Relaxed structures: CrNi3

Biaxial strain was applied to CrNi3 in the (001) plane. Positive strain is tensile. Indices refer to the conventional cell of the ordered crystal (Pmmm). On the cubic axes of the simpler crystal in which Cr and Ni aren't told apart, (001) is of the type {110}. The atoms and the rest of the lattice relaxed, so that the only stress is the imposed one.

CrNi3 (Pmmm), spin-polarized, relaxed in LDA (SIESTA):
{"group": "Pmmm", "cell": {"a": 2.412, "b": 3.482, "c": 4.803}, "sites": [["Cr", "1a", 0, 0, 0], ["Ni", "1c", 0, 0, 0.5], ["Ni", "2t", 0.5, 0.5, 0.2479]]}

CrNi3 (Pmmm), +0.5% biaxial strain in the (001) plane, spin-polarized, relaxed in PBEsol (Quantum ESPRESSO):
{"group": "Pmmm", "cell": {"a": 2.457, "b": 3.532, "c": 4.853}, "sites": [["Cr", "1a", 0, 0, 0], ["Ni", "1c", 0, 0, 0.5], ["Ni", "2t", 0.5, 0.5, 0.2478]]}

CrNi3 (Pmmm), +0.5% biaxial strain in the (001) plane, spin-polarized, relaxed in r2SCAN (VASP) (doubtful):
{"group": "Pmmm", "cell": {"a": 2.577, "b": 3.453, "c": 4.99}, "sites": [["Cr", "1a", 0, 0, 0], ["Ni", "1c", 0, 0, 0.5], ["Ni", "2t", 0.5, 0.5, 0.2536]]}

CrNi3 (Pmmm), +0.5% biaxial strain in the (001) plane, spin-polarized, relaxed in LDA (SIESTA):
{"group": "Pmmm", "cell": {"a": 2.423, "b": 3.5, "c": 4.788}, "sites": [["Cr", "1a", 0, 0, 0], ["Ni", "1c", 0, 0, 0.5], ["Ni", "2t", 0.5, 0.5, 0.248]]}

CrNi3 (Pmmm), +1% biaxial strain in the (001) plane, spin-polarized, relaxed in PBEsol (Quantum ESPRESSO):
{"group": "Pmmm", "cell": {"a": 2.469, "b": 3.549, "c": 4.838}, "sites": [["Cr", "1a", 0, 0, 0], ["Ni", "1c", 0, 0, 0.5], ["Ni", "2t", 0.5, 0.5, 0.2479]]}

CrNi3 (Pmmm), +1% biaxial strain in the (001) plane, spin-polarized, relaxed in r2SCAN (VASP) (doubtful):
{"group": "Pmmm", "cell": {"a": 2.59, "b": 3.47, "c": 4.981}, "sites": [["Cr", "1a", 0, 0, 0], ["Ni", "1c", 0, 0, 0.5], ["Ni", "2t", 0.5, 0.5, 0.256]]}

CrNi3 (Pmmm), +1% biaxial strain in the (001) plane, spin-polarized, relaxed in LDA (SIESTA):
{"group": "Pmmm", "cell": {"a": 2.436, "b": 3.517, "c": 4.776}, "sites": [["Cr", "1a", 0, 0, 0], ["Ni", "1c", 0, 0, 0.5], ["Ni", "2t", 0.5, 0.5, 0.2482]]}

CrNi3 (Pmmm), +1.5% biaxial strain in the (001) plane, spin-polarized, relaxed in PBEsol (Quantum ESPRESSO):
{"group": "Pmmm", "cell": {"a": 2.482, "b": 3.567, "c": 4.823}, "sites": [["Cr", "1a", 0, 0, 0], ["Ni", "1c", 0, 0, 0.5], ["Ni", "2t", 0.5, 0.5, 0.248]]}

CrNi3 (Pmmm), +1.5% biaxial strain in the (001) plane, spin-polarized, relaxed in r2SCAN (VASP) (doubtful):
{"group": "Pmmm", "cell": {"a": 2.603, "b": 3.487, "c": 4.967}, "sites": [["Cr", "1a", 0, 0, 0], ["Ni", "1c", 0, 0, 0.5], ["Ni", "2t", 0.5, 0.5, 0.2561]]}

CrNi3 (Pmmm), +1.5% biaxial strain in the (001) plane, spin-polarized, relaxed in LDA (SIESTA):
{"group": "Pmmm", "cell": {"a": 2.448, "b": 3.535, "c": 4.757}, "sites": [["Cr", "1a", 0, 0, 0], ["Ni", "1c", 0, 0, 0.5], ["Ni", "2t", 0.5, 0.5, 0.2482]]}

CrNi3 (Pmmm), +1.5% biaxial strain in the (001) plane, other dimensions held, spin-polarized, relaxed in PBEsol (Quantum ESPRESSO):
{"group": "Pmmm", "cell": {"a": 2.482, "b": 3.567, "c": 4.872}, "sites": [["Cr", "1a", 0, 0, 0], ["Ni", "1c", 0, 0, 0.5], ["Ni", "2t", 0.5, 0.5, 0.2476]]}

CrNi3 (Pmmm), +1.5% biaxial strain in the (001) plane, other dimensions held, spin-polarized, relaxed in r2SCAN (VASP) (doubtful):
{"group": "Pmmm", "cell": {"a": 2.603, "b": 3.487, "c": 5.012}, "sites": [["Cr", "1a", 0, 0, 0], ["Ni", "1c", 0, 0, 0.5], ["Ni", "2t", 0.5, 0.5, 0.2563]]}

CrNi3 (Pmmm), +1.5% biaxial strain in the (001) plane, other dimensions held, spin-polarized, relaxed in LDA (SIESTA):
{"group": "Pmmm", "cell": {"a": 2.448, "b": 3.535, "c": 4.803}, "sites": [["Cr", "1a", 0, 0, 0], ["Ni", "1c", 0, 0, 0.5], ["Ni", "2t", 0.5, 0.5, 0.2479]]}
